Monoclinic As2P5Cl3 from first principles

The starting structure is that of As2Se3 (C2/m), with half of the As replaced by P and Se replaced by equal parts of P and Cl in one ordered arrangement.

How was it computed?
PBE+D3(BJ): plane-wave DFT (VASP), gave the structure

Computing times, on virtual CPUs of a shared server
Method | k-points | One run
PBE+D3(BJ) (VASP) | 10×10×4 | 4 min on 2 CPUs
r2SCAN+rVV10 (VASP) | 10×10×4 | 5.6 min on 8 CPUs
One run is the wall time to compute the 10-atom cell from scratch, at fixed geometry with those k-points, plus any analysis of its bands, orbitals and charges, which differs between methods.

A machine-learned potential finds that this structure, once disturbed, distorts and gains at least 102 meV per atom. The density of states is a broadened average over interpolated bands, and can be 20% or more from the value at the Fermi level itself. The formation energy's elemental references include orthorhombic P.

Where are the atoms?
Monoclinic, Cm (No. 8), with a = 13.285 Å, b = 3.382 Å, c = 10.230 Å, β = 106.2°
P 2a (0.3434, 0, 0.5868), 2a (0.5957, 0, 0.5084), 2a (0.9233, 0, 0.7223), 2a (0.1856, 0, 0.6291), 2a (0.3768, 0, 0.0173)
Cl 2a (0.0926, 0, 0.3059), 2a (0.8319, 0, 0.2818), 2a (0.6150, 0, 0.9658)
As 2a (0.8051, 0, 0.8595), 2a (0.2306, 0, 0.1232)

What does the calculation predict?
Property | PBE+D3(BJ)
Formation energy (eV/atom) | −0.095
Volume per atom (Å³) | 22.07
Density of states at E_F (states/eV per atom) | 0.23

It has no band gap in PBE+D3(BJ), and the states at the Fermi level are mainly P p and Cl p.